Relaxed structures: Sc3NiGa3Ge2

Films of Sc3NiGa3Ge2 with (10-10) faces were cut to different thicknesses. Each has the bulk's composition, and bare surfaces. Indices refer to the conventional cell of the ordered crystal (P-62m). The in-plane lattice was held at the bulk's, and all atoms relaxed.

The (10-10) surface of Sc3NiGa3Ge2 (P-62m), 5.7 Å film, relaxed in r2SCAN:
9
Lattice="6.6491 0 0 0 3.9405 0 0 0 17.6151" pbc="T T F"
Sc 1.97 0 6.628
Ge 0.058 1.97 6.768
Ga 4.12 1.97 7.442
Ni 3.301 0 8.808
Sc 6.028 0 8.808
Ga 1.647 1.97 8.808
Ga 4.12 1.97 10.173
Ge 0.058 1.97 10.848
Sc 1.97 0 10.988

The (10-10) surface of Sc3NiGa3Ge2 (P-62m), 5.7 Å film, relaxed in PBEsol:
9
Lattice="6.6057 0 0 0 3.9093 0 0 0 17.6151" pbc="T T F"
Sc 1.964 0 6.636
Ge 0.053 1.955 6.77
Ga 4.093 1.955 7.436
Ni 3.277 0 8.808
Sc 5.99 0 8.808
Ga 1.633 1.955 8.808
Ga 4.093 1.955 10.179
Ge 0.053 1.955 10.845
Sc 1.964 0 10.979

The (10-10) surface of Sc3NiGa3Ge2 (P-62m), 11.4 Å film, relaxed in r2SCAN:
18
Lattice="6.6491 0 0 0 3.9405 0 0 0 23.3389" pbc="T T F"
Sc 2.029 0 6.637
Ge 0.095 1.97 6.778
Ga 4.092 1.97 7.327
Sc 5.996 0 8.698
Ga 1.717 1.97 8.81
Ni 3.313 0 8.9
Ga 4.101 1.97 10.099
Ge 6.638 1.97 10.712
Sc 1.941 0 11.171
Sc 5.265 0 12.168
Ge 3.314 1.97 12.627
Ga 0.776 1.97 13.239
Ni 6.638 0 14.439
Ga 5.041 1.97 14.529
Sc 2.671 0 14.641
Ga 0.768 1.97 16.012
Ge 3.419 1.97 16.56
Sc 5.353 0 16.702

The (10-10) surface of Sc3NiGa3Ge2 (P-62m), 11.4 Å film, relaxed in PBEsol:
18
Lattice="6.6057 0 0 0 3.9093 0 0 0 23.3389" pbc="T T F"
Sc 2.009 0 6.669
Ge 0.086 1.955 6.797
Ga 4.072 1.955 7.359
Sc 5.967 0 8.734
Ga 1.7 1.955 8.82
Ni 3.29 0 8.907
Ga 4.078 1.955 10.122
Ge 6.594 1.955 10.72
Sc 1.928 0 11.168
Sc 5.231 0 12.171
Ge 3.292 1.955 12.619
Ga 0.775 1.955 13.217
Ni 6.593 0 14.432
Ga 5.003 1.955 14.519
Sc 2.664 0 14.605
Ga 0.77 1.955 15.98
Ge 3.389 1.955 16.542
Sc 5.312 0 16.67

The (10-10) surface of Sc3NiGa3Ge2 (P-62m), 17.2 Å film, relaxed in r2SCAN:
27
Lattice="6.6491 0 0 0 3.9405 0 0 0 29.0626" pbc="T T F"
Sc 2.044 0 6.649
Ge 0.114 1.97 6.787
Ga 4.121 1.97 7.34
Sc 6.012 0 8.704
Ga 1.736 1.97 8.814
Ni 3.336 0 8.891
Ga 4.12 1.97 10.101
Ge 6.647 1.97 10.715
Sc 1.97 0 11.127
Sc 5.264 0 12.184
Ge 3.302 1.97 12.62
Ga 0.738 1.97 13.187
Sc 2.637 0 14.531
Ni 6.601 0 14.531
Ga 5.042 1.97 14.531
Ga 0.738 1.97 15.876
Ge 3.302 1.97 16.443
Sc 5.264 0 16.879
Sc 1.97 0 17.936
Ge 6.647 1.97 18.348
Ga 4.12 1.97 18.962
Ni 3.336 0 20.172
Ga 1.736 1.97 20.249
Sc 6.012 0 20.359
Ga 4.121 1.97 21.722
Ge 0.114 1.97 22.275
Sc 2.044 0 22.414

The (10-10) surface of Sc3NiGa3Ge2 (P-62m), 17.2 Å film, relaxed in PBEsol:
27
Lattice="6.6057 0 0 0 3.9093 0 0 0 29.0626" pbc="T T F"
Sc 2.023 0 6.699
Ge 0.103 1.955 6.827
Ga 4.095 1.955 7.389
Sc 5.98 0 8.755
Ga 1.718 1.955 8.845
Ni 3.31 0 8.92
Ga 4.093 1.955 10.142
Ge 6.602 1.955 10.737
Sc 1.953 0 11.152
Sc 5.231 0 12.199
Ge 3.284 1.955 12.63
Ga 0.745 1.955 13.189
Sc 2.633 0 14.531
Ni 6.566 0 14.531
Ga 5.01 1.955 14.531
Ga 0.745 1.955 15.873
Ge 3.284 1.955 16.432
Sc 5.231 0 16.864
Sc 1.953 0 17.91
Ge 6.602 1.955 18.326
Ga 4.093 1.955 18.921
Ni 3.31 0 20.143
Ga 1.718 1.955 20.218
Sc 5.98 0 20.308
Ga 4.095 1.955 21.673
Ge 0.103 1.955 22.236
Sc 2.023 0 22.364

The (10-10) surface of Sc3NiGa3Ge2 (P-62m), 22.9 Å film, relaxed in r2SCAN:
36
Lattice="6.6491 0 0 0 3.9405 0 0 0 34.7864" pbc="T T F"
Sc 2.063 0 6.618
Ge 0.131 1.97 6.75
Ga 4.135 1.97 7.308
Sc 6.026 0 8.669
Ga 1.75 1.97 8.784
Ni 3.349 0 8.864
Ga 4.134 1.97 10.069
Ge 0.008 1.97 10.683
Sc 1.982 0 11.1
Sc 5.277 0 12.16
Ge 3.312 1.97 12.605
Ga 0.753 1.97 13.165
Sc 2.643 0 14.514
Ni 6.609 0 14.494
Ga 5.052 1.97 14.522
Ga 0.743 1.97 15.855
Ge 3.279 1.97 16.444
Sc 5.271 0 16.824
Sc 1.946 0 17.963
Ge 6.604 1.97 18.343
Ga 4.067 1.97 18.931
Ni 3.284 0 20.292
Sc 5.968 0 20.273
Ga 1.727 1.97 20.264
Ga 4.077 1.97 21.621
Ge 6.637 1.97 22.182
Sc 1.952 0 22.627
Sc 5.306 0 23.687
Ge 3.333 1.97 24.103
Ga 0.81 1.97 24.717
Ni 0.025 0 25.922
Ga 5.074 1.97 26.003
Sc 2.702 0 26.117
Ga 0.811 1.97 27.479
Ge 3.455 1.97 28.036
Sc 5.388 0 28.168

The (10-10) surface of Sc3NiGa3Ge2 (P-62m), 22.9 Å film, relaxed in PBEsol:
36
Lattice="6.6057 0 0 0 3.9093 0 0 0 34.7864" pbc="T T F"
Sc 2.04 0 6.69
Ge 0.117 1.955 6.814
Ga 4.107 1.955 7.379
Sc 5.992 0 8.744
Ga 1.73 1.955 8.838
Ni 3.321 0 8.914
Ga 4.105 1.955 10.134
Ge 0.005 1.955 10.729
Sc 1.963 0 11.147
Sc 5.242 0 12.198
Ge 3.292 1.955 12.635
Ga 0.756 1.955 13.189
Sc 2.64 0 14.533
Ni 6.571 0 14.521
Ga 5.017 1.955 14.543
Ga 0.747 1.955 15.875
Ge 3.266 1.955 16.448
Sc 5.237 0 16.84
Sc 1.934 0 17.946
Ge 6.569 1.955 18.338
Ga 4.05 1.955 18.911
Ga 1.714 1.955 20.243
Ni 3.268 0 20.265
Sc 5.942 0 20.253
Ga 4.058 1.955 21.598
Ge 6.595 1.955 22.151
Sc 1.939 0 22.589
Sc 5.266 0 23.639
Ge 3.308 1.955 24.057
Ga 0.802 1.955 24.653
Ni 0.018 0 25.872
Ga 5.033 1.955 25.949
Sc 2.69 0 26.043
Ga 0.804 1.955 27.407
Ge 3.42 1.955 27.973
Sc 5.343 0 28.096
